Trigonal Ti2GaC from first principles

The starting structure is a calculated one from the Alexandria database (agm005103648).

r2SCAN: meta-GGA DFT (our DFT code), gave the structure
HSE06: hybrid DFT (our DFT code), relaxed for itself

Computing times, on virtual CPUs of a shared AMD EPYC server
Method | k-points | One run
r2SCAN (our DFT code) | 15×15×15 | 92 s on 1 CPU
rMS-RPBEl (VASP) | 15×15×15 | not given
r2SCAN+SOC (our DFT code) | 15×15×15 | 84 s on 2 CPUs
HSE06 (our DFT code) | 12×12×12 | 36 s on 8 CPUs
RPA@r2SCAN (VASP) | n/a | not given
One run is the wall time to compute the 4-atom cell from scratch, at fixed geometry with those k-points, plus any analysis of its bands, orbitals and charges, which differs between methods. The RPA's time for a cell covers about twenty starts of its program, on the primitive cell and several k-meshes, which count as one run.

The formation energy's elemental references include diamond-cubic C. The plasma energy is the unscreened one, from the bands' slopes on the Fermi surface, which was sampled on a fine grid of its own, and not on the k-mesh. It is not the plasmon's energy, which is shifted by transitions between bands. Among metals that have been measured, Drude fits to optical data mostly come within 10% of such values for simple and noble metals. They are up to about 40% lower for transition metals and their compounds, and lower still for strongly correlated ones. The mean over directions is a root mean square, and can be far from the value in any one direction: here the values in the basal plane and along c differ by a factor of up to 3.2. The resistivity is only the part that phonons cause in a perfect, ordered crystal, by the Boltzmann equation with harmonic phonons and no thermal expansion. In tests, half of 74 compounds measured 1.1 to 2 times r2SCAN's value, or 1.2 to 2.1 times PBEsol's, in part from their defects. A quarter measured more, carbides often several times as much, and a few about a third less than was computed. The mean over directions is the inverse of the mean conductivity, and is near a polycrystal's value. HSE06 tends to make a metal's bands too wide and its moments too large, so a GGA is often nearer to measurement.

Property | r2SCAN | HSE06
Formation energy (eV/atom) | −0.855 | −0.872
Volume per atom (Å³) | 13.63 | 13.52
Resistivity from phonons at 300 K (mean over directions), in μΩ cm | 15.1 | n/a
Drude plasma energy (mean over directions), in eV | 3.77 | n/a

It has no band gap in r2SCAN, and the states at the Fermi level are mainly Ti d. It has none in HSE06 either.

A sample of this composition has been made, with a cell that fits P63/mmc (quoted by Chen et al., 2015).

At 0 K, r2SCAN finds no imaginary vibration in a supercell of 500 atoms. The RPA's numerical error is about 5 meV per atom in a crystal with a clear gap and 15 in one without, or at times three times that, so it doesn't resolve smaller differences. In RPA@r2SCAN (VASP), at the r2SCAN geometry, this crystal's formation energy from the elements is −0.761 eV/atom.

The crystal is trigonal, R3m (No. 160, hexagonal axes), with a = 3.059 Å, c = 20.189 Å. Its sites are C 3a (0, 0, 0.6116); Ti 3a (0, 0, 0.0004), 3a (0, 0, 0.2204); Ga 3a (0, 0, 0.4438).